Relaxed structures: Ta3W13

In Ta3W13, one Ta atom in 6 (next to 2 Ta and 6 W) was replaced by Nb or Hf. All runs used one cell of 32 atoms, in which the atoms and the lattice relaxed.

Ta3W13 (Amm2), relaxed in HISS:
{"group": "Amm2", "cell": {"a": 6.356, "b": 8.984, "c": 8.997}, "sites": [["Ta", "2a", 0, 0, 0.9995], ["Ta", "4c", 0.2516, 0, 0.2543], ["W", "2a", 0, 0, 0.5059], ["W", "2b", 0.5, 0, 0.0002], ["W", "2b", 0.5, 0, 0.5062], ["W", "4c", 0.2515, 0, 0.751], ["W", "4d", 0, 0.2473, 0.7529], ["W", "4e", 0.5, 0.2472, 0.7531], ["W", "8f", 0.2514, 0.2488, 0.5027]]}

Ta3W13 (Amm2), relaxed in HSE06:
{"group": "Amm2", "cell": {"a": 6.368, "b": 9.002, "c": 9.015}, "sites": [["Ta", "2a", 0, 0, 0.9997], ["Ta", "4c", 0.2514, 0, 0.2542], ["W", "2a", 0, 0, 0.5057], ["W", "2b", 0.5, 0, 0.0004], ["W", "2b", 0.5, 0, 0.506], ["W", "4c", 0.2514, 0, 0.7511], ["W", "4d", 0, 0.2476, 0.7529], ["W", "4e", 0.5, 0.2474, 0.753], ["W", "8f", 0.2513, 0.2489, 0.5027]]}

Nb substituting for Ta (next to 2 Ta and 6 W) in Ta3W13 (Amm2), 1 in 6, relaxed in r2SCAN:
{"group": "Imm2", "cell": {"a": 9.021, "b": 12.752, "c": 9.028}, "sites": [["Nb", "2a", 0, 0, 0.0003], ["Ta", "2b", 0, 0.5, 0], ["Ta", "4d", 0, 0.1254, 0.2537], ["Ta", "4d", 0, 0.3743, 0.2542], ["W", "2a", 0, 0, 0.5054], ["W", "2b", 0, 0.5, 0.5053], ["W", "4c", 0.2474, 0.5, 0.7531], ["W", "4c", 0.2481, 0, 0.7525], ["W", "4d", 0, 0.1255, 0.7517], ["W", "4d", 0, 0.25, 0.5056], ["W", "4d", 0, 0.2503, 0.0005], ["W", "4d", 0, 0.3743, 0.7513], ["W", "8e", 0.2476, 0.25, 0.753], ["W", "8e", 0.2489, 0.1256, 0.5027], ["W", "8e", 0.2492, 0.3745, 0.5027]]}

Nb substituting for Ta (next to 2 Ta and 6 W) in Ta3W13 (Amm2), 1 in 6, relaxed in PBEsol:
{"group": "Imm2", "cell": {"a": 8.973, "b": 12.683, "c": 8.982}, "sites": [["Nb", "2a", 0, 0, 0.0006], ["Ta", "2b", 0, 0.5, 0.0003], ["Ta", "4d", 0, 0.1253, 0.2535], ["Ta", "4d", 0, 0.3744, 0.2541], ["W", "2a", 0, 0, 0.505], ["W", "2b", 0, 0.5, 0.505], ["W", "4c", 0.2477, 0.5, 0.7531], ["W", "4c", 0.2483, 0, 0.7526], ["W", "4d", 0, 0.1254, 0.7519], ["W", "4d", 0, 0.25, 0.5053], ["W", "4d", 0, 0.2503, 0.0008], ["W", "4d", 0, 0.3744, 0.7515], ["W", "8e", 0.2479, 0.25, 0.7529], ["W", "8e", 0.249, 0.1255, 0.5028], ["W", "8e", 0.2493, 0.3746, 0.5028]]}

Nb substituting for Ta (next to 2 Ta and 6 W) in Ta3W13 (Amm2), 1 in 6, relaxed in HISS:
{"group": "Imm2", "cell": {"a": 8.985, "b": 12.711, "c": 8.994}, "sites": [["Nb", "2a", 0, 0, 0.9998], ["Ta", "2b", 0, 0.5, 0.9996], ["Ta", "4d", 0, 0.1255, 0.2537], ["Ta", "4d", 0, 0.3741, 0.2545], ["W", "2a", 0, 0, 0.5059], ["W", "2b", 0, 0.5, 0.5058], ["W", "4c", 0.2469, 0.5, 0.7532], ["W", "4c", 0.2477, 0, 0.7526], ["W", "4d", 0, 0.1255, 0.7515], ["W", "4d", 0, 0.25, 0.5061], ["W", "4d", 0, 0.2504, 0.0001], ["W", "4d", 0, 0.3742, 0.7509], ["W", "8e", 0.2472, 0.25, 0.753], ["W", "8e", 0.2487, 0.1257, 0.5027], ["W", "8e", 0.2491, 0.3745, 0.5027]]}

Nb substituting for Ta (next to 2 Ta and 6 W) in Ta3W13 (Amm2), 1 in 6, relaxed in HSE06:
{"group": "Imm2", "cell": {"a": 9.005, "b": 12.734, "c": 9.011}, "sites": [["Nb", "2a", 0, 0, 0], ["Ta", "2b", 0, 0.5, 0.9997], ["Ta", "4d", 0, 0.1254, 0.2536], ["Ta", "4d", 0, 0.3742, 0.2544], ["W", "2a", 0, 0, 0.5057], ["W", "2b", 0, 0.5, 0.5056], ["W", "4c", 0.2471, 0.5, 0.7532], ["W", "4c", 0.2478, 0, 0.7526], ["W", "4d", 0, 0.1255, 0.7517], ["W", "4d", 0, 0.25, 0.5059], ["W", "4d", 0, 0.2503, 0.0003], ["W", "4d", 0, 0.3742, 0.7511], ["W", "8e", 0.2474, 0.25, 0.753], ["W", "8e", 0.2488, 0.1257, 0.5027], ["W", "8e", 0.2492, 0.3746, 0.5027]]}

Hf substituting for Ta (next to 2 Ta and 6 W) in Ta3W13 (Amm2), 1 in 6, relaxed in r2SCAN:
{"group": "Imm2", "cell": {"a": 9.026, "b": 12.772, "c": 9.041}, "sites": [["Hf", "2a", 0, 0, 0.9999], ["Ta", "2b", 0, 0.5, 0.9999], ["Ta", "4d", 0, 0.1266, 0.256], ["Ta", "4d", 0, 0.3746, 0.2536], ["W", "2a", 0, 0, 0.5053], ["W", "2b", 0, 0.5, 0.5055], ["W", "4c", 0.2478, 0, 0.753], ["W", "4c", 0.2478, 0.5, 0.7528], ["W", "4d", 0, 0.1268, 0.7491], ["W", "4d", 0, 0.25, 0.0006], ["W", "4d", 0, 0.2501, 0.5059], ["W", "4d", 0, 0.3747, 0.7518], ["W", "8e", 0.2469, 0.3733, 0.5027], ["W", "8e", 0.2477, 0.25, 0.7531], ["W", "8e", 0.2496, 0.1253, 0.5026]]}

Hf substituting for Ta (next to 2 Ta and 6 W) in Ta3W13 (Amm2), 1 in 6, relaxed in PBEsol:
{"group": "Imm2", "cell": {"a": 8.98, "b": 12.704, "c": 8.995}, "sites": [["Hf", "2a", 0, 0, 0.0001], ["Ta", "2b", 0, 0.5, 0.0003], ["Ta", "4d", 0, 0.1264, 0.2557], ["Ta", "4d", 0, 0.3746, 0.2535], ["W", "2a", 0, 0, 0.505], ["W", "2b", 0, 0.5, 0.5052], ["W", "4c", 0.2479, 0.5, 0.7529], ["W", "4c", 0.2482, 0, 0.7528], ["W", "4d", 0, 0.1266, 0.7495], ["W", "4d", 0, 0.2501, 0.5056], ["W", "4d", 0, 0.2501, 0.0008], ["W", "4d", 0, 0.3747, 0.7519], ["W", "8e", 0.2472, 0.3735, 0.5028], ["W", "8e", 0.248, 0.25, 0.7531], ["W", "8e", 0.2497, 0.1253, 0.5027]]}

Hf substituting for Ta (next to 2 Ta and 6 W) in Ta3W13 (Amm2), 1 in 6, relaxed in HISS:
{"group": "Imm2", "cell": {"a": 9.0, "b": 12.73, "c": 9.006}, "sites": [["Hf", "2a", 0, 0, 0.9995], ["Ta", "2b", 0, 0.5, 0.9994], ["Ta", "4d", 0, 0.1269, 0.2563], ["Ta", "4d", 0, 0.3745, 0.2538], ["W", "2a", 0, 0, 0.5057], ["W", "2b", 0, 0.5, 0.506], ["W", "4c", 0.2471, 0, 0.7532], ["W", "4c", 0.2473, 0.5, 0.7528], ["W", "4d", 0, 0.127, 0.7486], ["W", "4d", 0, 0.2498, 0.0003], ["W", "4d", 0, 0.2501, 0.5064], ["W", "4d", 0, 0.3746, 0.7516], ["W", "8e", 0.2464, 0.3732, 0.5027], ["W", "8e", 0.2472, 0.2501, 0.7532], ["W", "8e", 0.2493, 0.1254, 0.5025]]}

Hf substituting for Ta (next to 2 Ta and 6 W) in Ta3W13 (Amm2), 1 in 6, relaxed in HSE06:
{"group": "Imm2", "cell": {"a": 9.018, "b": 12.753, "c": 9.025}, "sites": [["Hf", "2a", 0, 0, 0.9997], ["Ta", "2b", 0, 0.5, 0.9997], ["Ta", "4d", 0, 0.1268, 0.2562], ["Ta", "4d", 0, 0.3746, 0.2536], ["W", "2a", 0, 0, 0.5055], ["W", "2b", 0, 0.5, 0.5058], ["W", "4c", 0.2474, 0, 0.7531], ["W", "4c", 0.2476, 0.5, 0.7528], ["W", "4d", 0, 0.1269, 0.7487], ["W", "4d", 0, 0.2499, 0.0004], ["W", "4d", 0, 0.2501, 0.5062], ["W", "4d", 0, 0.3746, 0.7517], ["W", "8e", 0.2466, 0.3732, 0.5027], ["W", "8e", 0.2474, 0.2501, 0.7532], ["W", "8e", 0.2495, 0.1253, 0.5025]]}
